Relaxed structures: HfTaC2

One point defect at a time was put into HfTaC2: Ta-on-Hf antisite; Ta vacancy. The perfect cell has 32 atoms. Its lattice was held, and the atoms relaxed.

HfTaC2 (R-3m), relaxed in PBE (GPAW):
{"group": "R-3m", "cell": {"a": 3.226, "c": 31.617}, "sites": [["C", "3a", 0, 0, 0], ["C", "3b", 0, 0, 0.5], ["C", "6c", 0, 0, 0.2469], ["Hf", "6c", 0, 0, 0.376], ["Ta", "6c", 0, 0, 0.1265]]}

A neutral Ta-on-Hf antisite in HfTaC2 (R-3m), 32-atom cell, relaxed in PBE (GPAW):
{"group": "R3m", "cell": {"a": 6.452, "c": 31.617}, "sites": [["C", "3a", 0, 0, 0.253], ["C", "3a", 0, 0, 0.5001], ["C", "3a", 0, 0, 0.747], ["C", "3a", 0, 0, 0.9999], ["C", "9b", 0.0005, 0.5002, 0.7471], ["C", "9b", 0.0058, 0.5029, 0.5009], ["C", "9b", 0.167, 0.3339, 0.3331], ["C", "9b", 0.169, 0.338, 0.5857], ["Hf", "3a", 0, 0, 0.1247], ["Hf", "9b", 0, 0.5, 0.1241], ["Hf", "9b", 0.1669, 0.3339, 0.2095], ["Ta", "3a", 0, 0, 0.3737], ["Ta", "3a", 0, 0, 0.6259], ["Ta", "3a", 0, 0, 0.8754], ["Ta", "9b", 0.0009, 0.5005, 0.6262], ["Ta", "9b", 0.1668, 0.3336, 0.7069]]}

A neutral Ta vacancy in HfTaC2 (R-3m), 32-atom cell, relaxed in PBE (GPAW):
{"group": "R3m", "cell": {"a": 6.452, "c": 31.617}, "sites": [["C", "3a", 0, 0, 0.2466], ["C", "3a", 0, 0, 0.5005], ["C", "3a", 0, 0, 0.7538], ["C", "3a", 0, 0, 0.9995], ["C", "9b", 0.0011, 0.5005, 0.0002], ["C", "9b", 0.012, 0.506, 0.2473], ["C", "9b", 0.167, 0.3341, 0.0863], ["C", "9b", 0.1706, 0.3411, 0.832], ["Hf", "3a", 0, 0, 0.3759], ["Hf", "3a", 0, 0, 0.6253], ["Hf", "9b", 0.0035, 0.5017, 0.622], ["Hf", "9b", 0.1671, 0.3341, 0.7089], ["Ta", "3a", 0, 0, 0.1256], ["Ta", "9b", 0.1694, 0.3387, 0.2081], ["Ta", "9b", 0.1701, 0.3401, 0.4616]]}
